Orthorhombic CdSnZn2O4 from first principles

The starting structure is that of SnO (P4/nmm), with 1/2 of the Sn replaced by Zn and 1/4 of the Sn replaced by Cd in one ordered arrangement.

How was it computed?
PBE+D3(BJ): plane-wave DFT (VASP), gave the structure
MACE-MPA-0+D3(BJ): machine-learned potential, relaxed for itself
r2SCAN+rVV10: meta-GGA DFT (VASP), at the PBE+D3(BJ) geometry

Computing times, on virtual CPUs of a shared server
Method | k-points | One run
PBE+D3(BJ) (VASP) | 7×7×7 | 5.4 min on 1 CPU
r2SCAN+rVV10 (VASP) | 7×7×7 | 12 min on 4 CPUs
MACE-MPA-0+D3(BJ) | n/a | under 1 s on 1 CPU
One run is the wall time to compute the 8-atom cell from scratch, at fixed geometry with those k-points, plus any analysis of its bands, orbitals and charges, which differs between methods.

A machine-learned potential finds that this structure, once disturbed, distorts and gains at least 176 meV per atom.

Where are the atoms?
The crystal is orthorhombic (Imm2). Its primitive cell in fractional coordinates:
a, b, c = 5.602, 5.602, 5.602 Å; α, β, γ = 118.74°, 119.33°, 91.68°
O 0.9951 0.4862 0.9877
O 0.4984 0.4862 0.4911
O 0.4984 0.0074 0.0123
O 0.9951 0.0074 0.5089
Zn 0.8033 0.3033 0.5
Zn 0.7227 0.7227 0
Cd 0.365 0.865 0.5
Sn 0.1219 0.1219 0

What does the calculation predict?
Property | PBE+D3(BJ) | MACE-MPA-0+D3(BJ) | r2SCAN+rVV10
Band gap (eV) | 0.46 | n/a | 0.61
Formation energy (eV/atom) | −1.025 | −1.177 | n/a
Volume per atom (Å³) | 15.76 | 15.12 | n/a
Harmonic-mean electron mass (m_e) | 0.563 | n/a | n/a

In PBE+D3(BJ) the gap is indirect; the valence edge is mainly O p and Sn s. Local-orbital PBEsol+D3 in the program SIESTA disagrees on the band gap, giving 0.00 eV.

What is known of its stability?
At 0 K, MACE-MPA-0+D3(BJ) finds it unstable, with imaginary vibration at the zone centre (down to 108i cm⁻¹).